Cs2SnBr3I3 (R3m)

This crystal was built from Cs2ZrBr3I3 (R3m; itself made from Cs2HfI6 by substitution) by replacing Zr by Sn.

How was it computed?
VASP relaxed the cell in r2SCAN, with PBE PAW potentials (Br, Sn_d, I, Cs_sv), a 450 eV cutoff, Gaussian smearing of 0.02 eV. A copy was also relaxed with PBEsol (Quantum ESPRESSO) and the machine-learned potential SevenNet-l3i5.

Computing times, on virtual CPUs of a shared Intel Xeon server
Method | k-points | One run
r2SCAN (VASP) | 4×4×4 | not given
r2SCAN (GPAW) | 4×4×4 | 4.1 min on 8 CPUs
PBEsol (Quantum ESPRESSO) | 4×4×4 | not given
TPSS (VASP) | 4×4×4 | not given
SevenNet-l3i5 | n/a | under 1 s on 1 CPU
One run is the wall time to compute the 9-atom cell from scratch, at fixed geometry with those k-points, plus any analysis of its bands, orbitals and charges, which differs between methods.

Spin-orbit coupling is left out of the properties listed below, though the crystal holds I. The formation energy's elemental references include the Br2 molecule and the I2 molecule.

Where are the atoms?
The crystal is trigonal (R3m). Its primitive cell in fractional coordinates:
a, b, c = 8.073, 8.073, 8.073 Å; α, β, γ = 60.78°, 60.78°, 60.78°
Br 0.2327 0.7753 0.2327
Br 0.7753 0.2327 0.2327
Br 0.2327 0.2327 0.7753
Sn 0.0028 0.0028 0.0028
I 0.2494 0.7526 0.7526
I 0.7526 0.2494 0.7526
I 0.7526 0.7526 0.2494
Cs 0.7506 0.7506 0.7506
Cs 0.2514 0.2514 0.2514

What does the calculation predict?
Band gap (eV): r2SCAN gives 0.95, PBEsol gives 0.42
Formation energy (eV/atom): r2SCAN gives −1.393, PBEsol gives −1.272, SevenNet-l3i5 gives −1.194
Volume per atom (Å³): r2SCAN gives 42.07, PBEsol gives 39.59, SevenNet-l3i5 gives 44.24
Harmonic-mean electron mass (m_e): r2SCAN gives 0.319

In r2SCAN the gap is direct; the valence edge is mainly I p; the conduction edge is mainly Sn s, I p and Br p. Local-orbital WC in the program SIESTA disagrees on the band gap, giving 0.17 eV.

What has been measured?
A sample of this composition has been made, with a cell that fits Fm-3m (quoted by Karim et al., 2019).

What is known of its stability?
At 0 K, SevenNet-l3i5 finds a vibration that is very soft or unstable.